Relaxed structures: KNbO3

In KNbO3, every K atom was replaced by Li, Na or Rb. Each began in the structure of KNbO3, and the atoms and the lattice relaxed within its symmetry.

LiNbO3 (Pm-3m), unstable to distortion according to a learned potential, relaxed in PBEsol (VASP):
{"group": "Pm-3m", "cell": {"a": 3.924}, "sites": [["Li", "1a", 0, 0, 0], ["Nb", "1b", 0.5, 0.5, 0.5], ["O", "3c", 0, 0.5, 0.5]]}

RbNbO3 (Pm-3m), unstable to distortion according to a learned potential, relaxed in PBEsol (VASP):
{"group": "Pm-3m", "cell": {"a": 4.026}, "sites": [["Nb", "1b", 0.5, 0.5, 0.5], ["O", "3c", 0, 0.5, 0.5], ["Rb", "1a", 0, 0, 0]]}

RbNbO3 (Pm-3m), held on the lattice of KNbO3, relaxed in PBEsol (VASP):
{"group": "Pm-3m", "cell": {"a": 3.986}, "sites": [["Nb", "1b", 0.5, 0.5, 0.5], ["O", "3c", 0, 0.5, 0.5], ["Rb", "1a", 0, 0, 0]]}
